Relaxed structures: Yb2Co3NiSi4

In Yb2Co3NiSi4, every Yb atom was replaced by Ca, Y, Zr or Lu. Each began in the structure of Yb2Co3NiSi4, and the atoms and the lattice relaxed within its symmetry.

Zr2Co3NiSi4 (C222), spin-polarized, relaxed in PBEsol:
{"group": "C222", "cell": {"a": 5.24, "b": 9.62, "c": 5.24}, "sites": [["Co", "2b", 0, 0.5, 0], ["Co", "2c", 0, 0.5, 0.5], ["Co", "2d", 0, 0, 0.5], ["Ni", "2a", 0, 0, 0], ["Si", "8l", 0.248, 0.3712, 0.2514], ["Zr", "4k", 0.25, 0.25, 0.7475]]}

Ca2Co3NiSi4 (C222), held on the lattice of Yb2Co3NiSi4, relaxed in PBEsol:
{"group": "C222", "cell": {"a": 5.385, "b": 9.724, "c": 5.383}, "sites": [["Ca", "4k", 0.25, 0.25, 0.7481], ["Co", "2a", 0, 0, 0], ["Co", "2b", 0, 0.5, 0], ["Co", "2d", 0, 0, 0.5], ["Ni", "2c", 0, 0.5, 0.5], ["Si", "8l", 0.2469, 0.1215, 0.2467]]}
